Relaxed structures: Hf3ZrS5Te3

In Hf3ZrS5Te3, every Hf atom was replaced by V, Nb or Pt. Each began in the structure of Hf3ZrS5Te3, and the atoms and the lattice relaxed within its symmetry.

Hf3ZrS5Te3 (P3m1), relaxed in BEEF-vdW (VASP):
{"group": "P3m1", "cell": {"a": 3.771, "c": 26.805}, "sites": [["Hf", "1a", 0, 0, 0.2659], ["Hf", "1a", 0, 0, 0.4934], ["Hf", "1a", 0, 0, 0.7532], ["S", "1b", "1/3", "2/3", 0.0604], ["S", "1b", "1/3", "2/3", 0.3147], ["S", "1b", "1/3", "2/3", 0.5454], ["S", "1b", "1/3", "2/3", 0.8022], ["S", "1c", "2/3", "1/3", 0.4415], ["Te", "1c", "2/3", "1/3", 0.1941], ["Te", "1c", "2/3", "1/3", 0.6814], ["Te", "1c", "2/3", "1/3", 0.9373], ["Zr", "1a", 0, 0, 0.0106]]}

V3ZrS5Te3 (P3m1), spin-polarized, relaxed in rVV10 (our DFT code):
{"group": "P3m1", "cell": {"a": 3.55, "c": 24.492}, "sites": [["S", "1b", "1/3", "2/3", 0.0699], ["S", "1b", "1/3", "2/3", 0.324], ["S", "1b", "1/3", "2/3", 0.548], ["S", "1b", "1/3", "2/3", 0.7975], ["S", "1c", "2/3", "1/3", 0.4392], ["Te", "1c", "2/3", "1/3", 0.1987], ["Te", "1c", "2/3", "1/3", 0.6716], ["Te", "1c", "2/3", "1/3", 0.9238], ["V", "1a", 0, 0, 0.276], ["V", "1a", 0, 0, 0.4934], ["V", "1a", 0, 0, 0.7488], ["Zr", "1a", 0, 0, 0.0091]]}

V3ZrS5Te3 (P3m1), spin-polarized, relaxed in BEEF-vdW (VASP):
{"group": "P3m1", "cell": {"a": 3.534, "c": 25.74}, "sites": [["S", "1b", "1/3", "2/3", 0.0647], ["S", "1b", "1/3", "2/3", 0.3188], ["S", "1b", "1/3", "2/3", 0.5477], ["S", "1b", "1/3", "2/3", 0.7954], ["S", "1c", "2/3", "1/3", 0.4445], ["Te", "1c", "2/3", "1/3", 0.2001], ["Te", "1c", "2/3", "1/3", 0.676], ["Te", "1c", "2/3", "1/3", 0.9266], ["V", "1a", 0, 0, 0.2735], ["V", "1a", 0, 0, 0.4959], ["V", "1a", 0, 0, 0.7493], ["Zr", "1a", 0, 0, 0.0074]]}

Nb3ZrS5Te3 (P3m1), relaxed in rVV10 (our DFT code):
{"group": "P3m1", "cell": {"a": 3.588, "c": 25.228}, "sites": [["Nb", "1a", 0, 0, 0.2687], ["Nb", "1a", 0, 0, 0.4932], ["Nb", "1a", 0, 0, 0.7509], ["S", "1b", "1/3", "2/3", 0.0681], ["S", "1b", "1/3", "2/3", 0.3243], ["S", "1b", "1/3", "2/3", 0.5517], ["S", "1b", "1/3", "2/3", 0.8068], ["S", "1c", "2/3", "1/3", 0.435], ["Te", "1c", "2/3", "1/3", 0.1908], ["Te", "1c", "2/3", "1/3", 0.673], ["Te", "1c", "2/3", "1/3", 0.9278], ["Zr", "1a", 0, 0, 0.0098]]}

Nb3ZrS5Te3 (P3m1), relaxed in BEEF-vdW (VASP):
{"group": "P3m1", "cell": {"a": 3.562, "c": 26.483}, "sites": [["Nb", "1a", 0, 0, 0.2659], ["Nb", "1a", 0, 0, 0.4954], ["Nb", "1a", 0, 0, 0.7517], ["S", "1b", "1/3", "2/3", 0.0637], ["S", "1b", "1/3", "2/3", 0.3186], ["S", "1b", "1/3", "2/3", 0.5508], ["S", "1b", "1/3", "2/3", 0.8048], ["S", "1c", "2/3", "1/3", 0.4402], ["Te", "1c", "2/3", "1/3", 0.192], ["Te", "1c", "2/3", "1/3", 0.6779], ["Te", "1c", "2/3", "1/3", 0.9305], ["Zr", "1a", 0, 0, 0.0084]]}

Pt3ZrS5Te3 (P3m1), relaxed in rVV10 (our DFT code):
{"group": "P3m1", "cell": {"a": 3.801, "c": 21.809}, "sites": [["Pt", "1a", 0, 0, 0.2788], ["Pt", "1a", 0, 0, 0.4935], ["Pt", "1a", 0, 0, 0.7354], ["S", "1b", "1/3", "2/3", 0.0724], ["S", "1b", "1/3", "2/3", 0.3349], ["S", "1b", "1/3", "2/3", 0.5465], ["S", "1b", "1/3", "2/3", 0.792], ["S", "1c", "2/3", "1/3", 0.4398], ["Te", "1c", "2/3", "1/3", 0.2098], ["Te", "1c", "2/3", "1/3", 0.6672], ["Te", "1c", "2/3", "1/3", 0.9201], ["Zr", "1a", 0, 0, 0.0096]]}

Pt3ZrS5Te3 (P3m1), relaxed in BEEF-vdW (VASP):
{"group": "P3m1", "cell": {"a": 3.765, "c": 23.572}, "sites": [["Pt", "1a", 0, 0, 0.2772], ["Pt", "1a", 0, 0, 0.4908], ["Pt", "1a", 0, 0, 0.7372], ["S", "1b", "1/3", "2/3", 0.0684], ["S", "1b", "1/3", "2/3", 0.3291], ["S", "1b", "1/3", "2/3", 0.5397], ["S", "1b", "1/3", "2/3", 0.7895], ["S", "1c", "2/3", "1/3", 0.4418], ["Te", "1c", "2/3", "1/3", 0.2137], ["Te", "1c", "2/3", "1/3", 0.674], ["Te", "1c", "2/3", "1/3", 0.9277], ["Zr", "1a", 0, 0, 0.0109]]}

V3ZrS5Te3 (P3m1), held on the lattice of Hf3ZrS5Te3, spin-polarized, relaxed in r2SCAN+D3(BJ) (our DFT code):
{"group": "P3m1", "cell": {"a": 3.75, "c": 25.051}, "sites": [["S", "1b", "1/3", "2/3", 0.0539], ["S", "1b", "1/3", "2/3", 0.3259], ["S", "1b", "1/3", "2/3", 0.5486], ["S", "1b", "1/3", "2/3", 0.7821], ["S", "1c", "2/3", "1/3", 0.4543], ["Te", "1c", "2/3", "1/3", 0.2135], ["Te", "1c", "2/3", "1/3", 0.6689], ["Te", "1c", "2/3", "1/3", 0.9231], ["V", "1a", 0, 0, 0.287], ["V", "1a", 0, 0, 0.4997], ["V", "1a", 0, 0, 0.742], ["Zr", "1a", 0, 0, 0.0009]]}

V3ZrS5Te3 (P3m1), held on the lattice of Hf3ZrS5Te3, spin-polarized, relaxed in rVV10 (our DFT code):
{"group": "P3m1", "cell": {"a": 3.787, "c": 25.01}, "sites": [["S", "1b", "1/3", "2/3", 0.0579], ["S", "1b", "1/3", "2/3", 0.3223], ["S", "1b", "1/3", "2/3", 0.5482], ["S", "1b", "1/3", "2/3", 0.785], ["S", "1c", "2/3", "1/3", 0.4512], ["Te", "1c", "2/3", "1/3", 0.2088], ["Te", "1c", "2/3", "1/3", 0.6707], ["Te", "1c", "2/3", "1/3", 0.9248], ["V", "1a", 0, 0, 0.2835], ["V", "1a", 0, 0, 0.4982], ["V", "1a", 0, 0, 0.745], ["Zr", "1a", 0, 0, 0.0044]]}

V3ZrS5Te3 (P3m1), held on the lattice of Hf3ZrS5Te3, spin-polarized, relaxed in BEEF-vdW (VASP):
{"group": "P3m1", "cell": {"a": 3.771, "c": 26.819}, "sites": [["S", "1b", "1/3", "2/3", 0.0532], ["S", "1b", "1/3", "2/3", 0.32], ["S", "1b", "1/3", "2/3", 0.5457], ["S", "1b", "1/3", "2/3", 0.7781], ["S", "1c", "2/3", "1/3", 0.4565], ["Te", "1c", "2/3", "1/3", 0.2149], ["Te", "1c", "2/3", "1/3", 0.6723], ["Te", "1c", "2/3", "1/3", 0.93], ["V", "1a", 0, 0, 0.2841], ["V", "1a", 0, 0, 0.5002], ["V", "1a", 0, 0, 0.7413], ["Zr", "1a", 0, 0, 0.0037]]}
